Relaxed structures: PdAu2Cu4Sn5

One point defect at a time was put into PdAu2Cu4Sn5: Sn-on-Cu antisite (site 1 of 4); Pd-on-Cu antisite (site 3 of 4); Pd-on-Sn antisite (site 5 of 5). The perfect cell has 36 atoms. Its lattice was held, and the atoms relaxed.

A neutral Sn-on-Cu antisite (site 1 of 4) in PdAu2Cu4Sn5 (P3m1), 36-atom cell, relaxed in r2SCAN:
{"group": "P31m", "cell": {"a": 7.219, "c": 15.438}, "sites": [["Au", "1a", 0, 0, 0.3411], ["Au", "1a", 0, 0, 0.8259], ["Au", "2b", "1/3", "2/3", 0.3411], ["Au", "2b", "1/3", "2/3", 0.8244], ["Cu", "1a", 0, 0, 0.1718], ["Cu", "1a", 0, 0, 0.5025], ["Cu", "1a", 0, 0, 0.6565], ["Cu", "2b", "1/3", "2/3", 0.0072], ["Cu", "2b", "1/3", "2/3", 0.171], ["Cu", "2b", "1/3", "2/3", 0.5022], ["Cu", "2b", "1/3", "2/3", 0.6558], ["Pd", "3c", 0, 0.3333, 0.4379], ["Sn", "1a", 0, 0, 0.0055], ["Sn", "3c", 0, 0.3324, 0.7284], ["Sn", "3c", 0, 0.359, 0.0955], ["Sn", "3c", 0, 0.6385, 0.9186], ["Sn", "3c", 0, 0.6665, 0.2583], ["Sn", "3c", 0, 0.6667, 0.5592]]}

A neutral Sn-on-Cu antisite (site 1 of 4) in PdAu2Cu4Sn5 (P3m1), 36-atom cell, relaxed in PBEsol:
{"group": "P31m", "cell": {"a": 7.177, "c": 15.325}, "sites": [["Au", "1a", 0, 0, 0.3415], ["Au", "1a", 0, 0, 0.8264], ["Au", "2b", "1/3", "2/3", 0.3413], ["Au", "2b", "1/3", "2/3", 0.8243], ["Cu", "1a", 0, 0, 0.1722], ["Cu", "1a", 0, 0, 0.5025], ["Cu", "1a", 0, 0, 0.6566], ["Cu", "2b", "1/3", "2/3", 0.0071], ["Cu", "2b", "1/3", "2/3", 0.1714], ["Cu", "2b", "1/3", "2/3", 0.5021], ["Cu", "2b", "1/3", "2/3", 0.6558], ["Pd", "3c", 0, 0.3333, 0.4371], ["Sn", "1a", 0, 0, 0.0059], ["Sn", "3c", 0, 0.3321, 0.7283], ["Sn", "3c", 0, 0.3587, 0.0956], ["Sn", "3c", 0, 0.6393, 0.9185], ["Sn", "3c", 0, 0.6666, 0.5587], ["Sn", "3c", 0, 0.6669, 0.2588]]}

A neutral Pd-on-Cu antisite (site 3 of 4) in PdAu2Cu4Sn5 (P3m1), 36-atom cell, relaxed in r2SCAN:
{"group": "P31m", "cell": {"a": 7.219, "c": 15.438}, "sites": [["Au", "1a", 0, 0, 0.336], ["Au", "1a", 0, 0, 0.8334], ["Au", "2b", "1/3", "2/3", 0.337], ["Au", "2b", "1/3", "2/3", 0.8313], ["Cu", "1a", 0, 0, 0.0062], ["Cu", "1a", 0, 0, 0.165], ["Cu", "1a", 0, 0, 0.6658], ["Cu", "2b", "1/3", "2/3", 0.0054], ["Cu", "2b", "1/3", "2/3", 0.1653], ["Cu", "2b", "1/3", "2/3", 0.501], ["Cu", "2b", "1/3", "2/3", 0.6588], ["Pd", "1a", 0, 0, 0.5054], ["Pd", "3c", 0, 0.3451, 0.4332], ["Sn", "3c", 0, 0.3336, 0.0867], ["Sn", "3c", 0, 0.3343, 0.7349], ["Sn", "3c", 0, 0.6615, 0.5652], ["Sn", "3c", 0, 0.6663, 0.9268], ["Sn", "3c", 0, 0.6663, 0.2502]]}

A neutral Pd-on-Cu antisite (site 3 of 4) in PdAu2Cu4Sn5 (P3m1), 36-atom cell, relaxed in PBEsol:
{"group": "P31m", "cell": {"a": 7.177, "c": 15.325}, "sites": [["Au", "1a", 0, 0, 0.3364], ["Au", "1a", 0, 0, 0.8334], ["Au", "2b", "1/3", "2/3", 0.3373], ["Au", "2b", "1/3", "2/3", 0.8311], ["Cu", "1a", 0, 0, 0.0063], ["Cu", "1a", 0, 0, 0.1655], ["Cu", "1a", 0, 0, 0.6657], ["Cu", "2b", "1/3", "2/3", 0.0055], ["Cu", "2b", "1/3", "2/3", 0.1658], ["Cu", "2b", "1/3", "2/3", 0.5008], ["Cu", "2b", "1/3", "2/3", 0.6586], ["Pd", "1a", 0, 0, 0.5054], ["Pd", "3c", 0, 0.3437, 0.4323], ["Sn", "3c", 0, 0.3337, 0.0871], ["Sn", "3c", 0, 0.3342, 0.7346], ["Sn", "3c", 0, 0.6611, 0.5645], ["Sn", "3c", 0, 0.6662, 0.9264], ["Sn", "3c", 0, 0.6663, 0.2515]]}

A neutral Pd-on-Sn antisite (site 5 of 5) in PdAu2Cu4Sn5 (P3m1), 36-atom cell, relaxed in r2SCAN:
{"group": "P31m", "cell": {"a": 7.219, "c": 15.438}, "sites": [["Au", "3c", 0, 0.3139, 0.834], ["Au", "3c", 0, 0.3305, 0.3382], ["Cu", "3c", 0, 0.3239, 0.5017], ["Cu", "3c", 0, 0.3391, 0.6592], ["Cu", "3c", 0, 0.3408, 0.1645], ["Cu", "3c", 0, 0.3451, 0.0046], ["Pd", "1a", 0, 0, 0.9516], ["Pd", "3c", 0, 0.6592, 0.4373], ["Sn", "1a", 0, 0, 0.249], ["Sn", "1a", 0, 0, 0.5723], ["Sn", "2b", "1/3", "2/3", 0.2504], ["Sn", "2b", "1/3", "2/3", 0.5583], ["Sn", "2b", "1/3", "2/3", 0.92], ["Sn", "3c", 0, 0.666, 0.7369], ["Sn", "3c", 0, 0.6819, 0.0802]]}

A neutral Pd-on-Sn antisite (site 5 of 5) in PdAu2Cu4Sn5 (P3m1), 36-atom cell, relaxed in PBEsol:
{"group": "P31m", "cell": {"a": 7.177, "c": 15.325}, "sites": [["Au", "3c", 0, 0.309, 0.8344], ["Au", "3c", 0, 0.3302, 0.3384], ["Cu", "3c", 0, 0.3243, 0.5017], ["Cu", "3c", 0, 0.3368, 0.6595], ["Cu", "3c", 0, 0.3417, 0.1648], ["Cu", "3c", 0, 0.3468, 0.0046], ["Pd", "1a", 0, 0, 0.9524], ["Pd", "3c", 0, 0.6596, 0.4364], ["Sn", "1a", 0, 0, 0.2492], ["Sn", "1a", 0, 0, 0.5714], ["Sn", "2b", "1/3", "2/3", 0.2514], ["Sn", "2b", "1/3", "2/3", 0.5582], ["Sn", "2b", "1/3", "2/3", 0.9189], ["Sn", "3c", 0, 0.6624, 0.7369], ["Sn", "3c", 0, 0.683, 0.0799]]}
